Relaxed structures: NbMnPt14

One point defect at a time was put into NbMnPt14: Pt vacancy (site 2 of 5); Pt vacancy (site 3 of 5); Pt vacancy (site 5 of 5). The perfect cell has 32 atoms. Its lattice was held, and the atoms relaxed.

NbMnPt14 (P4/mmm), spin-polarized, relaxed in r2SCAN:
{"group": "P4/mmm", "cell": {"a": 5.573, "c": 7.886}, "sites": [["Mn", "1c", 0.5, 0.5, 0], ["Nb", "1a", 0, 0, 0], ["Pt", "1b", 0, 0, 0.5], ["Pt", "1d", 0.5, 0.5, 0.5], ["Pt", "2e", 0, 0.5, 0.5], ["Pt", "2f", 0, 0.5, 0], ["Pt", "8r", 0.2498, 0.2498, 0.2437]]}

NbMnPt14 (P4/mmm), spin-polarized, relaxed in PBEsol:
{"group": "P4/mmm", "cell": {"a": 5.545, "c": 7.804}, "sites": [["Mn", "1c", 0.5, 0.5, 0], ["Nb", "1a", 0, 0, 0], ["Pt", "1b", 0, 0, 0.5], ["Pt", "1d", 0.5, 0.5, 0.5], ["Pt", "2e", 0, 0.5, 0.5], ["Pt", "2f", 0, 0.5, 0], ["Pt", "8r", 0.2506, 0.2506, 0.2434]]}

A neutral Pt vacancy (site 2 of 5) in NbMnPt14 (P4/mmm), 32-atom cell, spin-polarized, relaxed in r2SCAN:
{"group": "I4/mmm", "cell": {"a": 7.881, "c": 15.772}, "sites": [["Mn", "4e", 0, 0, 0.2513], ["Nb", "4d", 0, 0.5, 0.25], ["Pt", "2a", 0, 0, 0], ["Pt", "4c", 0, 0.5, 0], ["Pt", "8f", 0.25, 0.25, 0.25], ["Pt", "8h", 0.2484, 0.2484, 0], ["Pt", "16n", 0, 0.2453, 0.3758], ["Pt", "16n", 0, 0.2531, 0.1286]]}

A neutral Pt vacancy (site 2 of 5) in NbMnPt14 (P4/mmm), 32-atom cell, spin-polarized, relaxed in PBEsol:
{"group": "I4/mmm", "cell": {"a": 7.842, "c": 15.609}, "sites": [["Mn", "4e", 0, 0, 0.2515], ["Nb", "4d", 0, 0.5, 0.25], ["Pt", "2a", 0, 0, 0], ["Pt", "4c", 0, 0.5, 0], ["Pt", "8f", 0.25, 0.25, 0.25], ["Pt", "8h", 0.2492, 0.2492, 0], ["Pt", "16n", 0, 0.2451, 0.3752], ["Pt", "16n", 0, 0.2516, 0.1285]]}

A neutral Pt vacancy (site 3 of 5) in NbMnPt14 (P4/mmm), 32-atom cell, spin-polarized, relaxed in r2SCAN:
{"group": "Fmmm", "cell": {"a": 11.146, "b": 11.146, "c": 15.772}, "sites": [["Mn", "8c", 0, 0.25, 0.25], ["Nb", "8d", 0.25, 0, 0.25], ["Pt", "4b", 0, 0, 0.5], ["Pt", "8e", 0.25, 0.25, 0], ["Pt", "8f", 0.25, 0.25, 0.25], ["Pt", "8g", 0.2428, 0, 0], ["Pt", "8h", 0, 0.2474, 0], ["Pt", "8i", 0, 0, 0.2495], ["Pt", "32p", 0.1236, 0.1237, 0.1264], ["Pt", "32p", 0.1261, 0.1248, 0.3729]]}

A neutral Pt vacancy (site 3 of 5) in NbMnPt14 (P4/mmm), 32-atom cell, spin-polarized, relaxed in PBEsol:
{"group": "Fmmm", "cell": {"a": 11.09, "b": 11.09, "c": 15.609}, "sites": [["Mn", "8c", 0, 0.25, 0.25], ["Nb", "8d", 0.25, 0, 0.25], ["Pt", "4b", 0, 0, 0.5], ["Pt", "8e", 0.25, 0.25, 0], ["Pt", "8f", 0.25, 0.25, 0.25], ["Pt", "8g", 0.2432, 0, 0], ["Pt", "8h", 0, 0.2468, 0], ["Pt", "8i", 0, 0, 0.2496], ["Pt", "32p", 0.1232, 0.1242, 0.1267], ["Pt", "32p", 0.1256, 0.1252, 0.3729]]}

A neutral Pt vacancy (site 5 of 5) in NbMnPt14 (P4/mmm), 32-atom cell, spin-polarized, relaxed in r2SCAN:
31
Lattice="-5.573 5.573 0 -5.573 -5.573 0 5.573 0 7.8862" pbc="T T T"
Nb -5.552 -5.552 0.03
Mn -8.356 -2.783 0.007
Pt -5.55 -2.824 0.026
Pt -8.397 0.023 0.026
Nb -5.57 0.003 0.002
Pt -2.796 -0.002 0.026
Pt -5.575 2.777 0.026
Mn -2.823 -2.823 0.056
Pt -6.969 -1.396 1.895
Pt -4.194 -1.446 1.929
Pt -1.403 -1.403 1.943
Pt -7.019 1.379 1.929
Pt -4.179 1.394 1.923
Pt -1.311 1.383 1.929
Pt -4.19 4.262 1.929
Pt -5.563 -2.798 3.909
Pt -2.831 -2.831 3.886
Pt -8.371 0.01 3.909
Pt -5.583 -0.01 3.941
Pt -2.782 0.005 3.918
Pt 0.043 0.043 3.892
Pt -5.568 2.791 3.918
Pt -2.768 2.805 3.946
Pt -1.394 -1.394 5.926
Pt -1.398 -4.163 5.961
Pt -4.163 -1.398 5.961
Pt 1.384 -1.39 5.969
Pt -4.183 1.39 5.962
Pt -1.39 1.384 5.969
Pt 1.396 1.396 5.954
Pt -1.375 4.197 6.016

A neutral Pt vacancy (site 5 of 5) in NbMnPt14 (P4/mmm), 32-atom cell, spin-polarized, relaxed in PBEsol:
31
Lattice="-5.5451 5.5451 0 -5.5451 -5.5451 0 5.5451 0 7.8044" pbc="T T T"
Nb -5.522 -5.522 0.036
Mn -8.313 -2.768 0.006
Pt -5.518 -2.808 0.025
Mn -2.802 -2.802 0.048
Pt -8.353 0.027 0.025
Nb -5.544 0.001 0.004
Pt -2.781 0.001 0.022
Pt -5.544 2.764 0.022
Pt -6.938 -1.393 1.874
Pt -4.161 -1.446 1.905
Pt -1.395 -1.395 1.917
Pt -6.991 1.384 1.905
Pt -4.155 1.39 1.902
Pt -1.321 1.384 1.907
Pt -4.161 4.224 1.907
Pt -2.785 -5.535 3.87
Pt -5.535 -2.785 3.87
Pt -2.815 -2.815 3.85
Pt -5.555 -0.01 3.895
Pt -2.769 0.001 3.883
Pt 0.037 0.037 3.857
Pt -5.544 2.776 3.883
Pt -2.756 2.789 3.905
Pt -1.394 -4.141 5.902
Pt -4.141 -1.394 5.902
Pt -1.391 -1.391 5.876
Pt 1.384 -1.388 5.907
Pt -4.158 1.387 5.901
Pt -1.388 1.384 5.907
Pt 1.392 1.392 5.894
Pt -1.373 4.172 5.948
